BaSrAl7Ga (Cm)

This crystal was derived from BaSrGa8 (C2/m; itself made from SrAl4 by substitution) by replacing 87.5% of the Ga by Al in an ordered pattern.

GPAW relaxed the cell in PBE, with GPAW's PBE PAW data sets, plane waves to 450 eV, Gaussian smearing of 0.1 eV. A copy was also relaxed with the machine-learned potential MACE-MPA-0.

Computing times, on virtual CPUs of a shared server
Method | k-points | One run
PBE (GPAW) | 8×8×4 | 3.6 min on 6 CPUs
r2SCAN (VASP) | 8×8×4 | not given
MACE-MPA-0 | n/a | under 1 s on 1 CPU
One run is the wall time to compute the 10-atom cell from scratch, at fixed geometry with those k-points, plus any analysis of its bands, orbitals and charges, which differs between methods.

The density of states is a broadened average over interpolated bands, and can be 20% or more from the value at the Fermi level itself.

The crystal is monoclinic (Cm). Its primitive cell in POSCAR format:
BaSrAl7Ga
1.0
6.0851 -2.2545 0.0699
6.0851 2.2545 0.0699
-3.4791 0 8.2978
Al Ga Sr Ba
7 1 1 1
Direct
0.7521 0.7521 0.1249
0.2525 0.2525 0.3669
0.3858 0.3858 0.1833
0.6215 0.6215 0.3114
0.7476 0.7476 0.6348
0.2467 0.2467 0.8728
0.3789 0.3789 0.6898
0.6126 0.6126 0.8158
0.0021 0.0021 0.9997
0 0 0.5007

Formation energy (eV/atom): PBE gives −0.268, MACE-MPA-0 gives −0.273
Volume per atom (Å³): PBE gives 22.88, MACE-MPA-0 gives 22.71
Bulk modulus (GPa): MACE-MPA-0 gives 54
Density of states within 0.4 eV of E_F (states/eV per atom): PBE gives 0.29

It has no band gap in PBE.

At 0 K, MACE-MPA-0 finds no imaginary vibration in a supercell of 80 atoms. Its PBE energy of mixing from BaSrGa8 and BaSrAl8 in the C2/m structure is −8 meV/atom.